Relaxed structures: NiSb2O4

In NiSb2O4, every Ni atom was replaced by Fe or Co. Each began in the structure of NiSb2O4, and the atoms and the lattice relaxed within its symmetry.

FeSb2O4 (P42/mbc), spin-polarized, relaxed in PBE (VASP):
{"group": "P4_2/mbc", "cell": {"a": 8.702, "c": 5.928}, "sites": [["Fe", "4d", 0, 0.5, 0.25], ["O", "8g", 0.1749, 0.3251, 0.25], ["O", "8h", 0.0999, 0.642, 0], ["Sb", "8h", 0.1654, 0.826, 0.5]]}
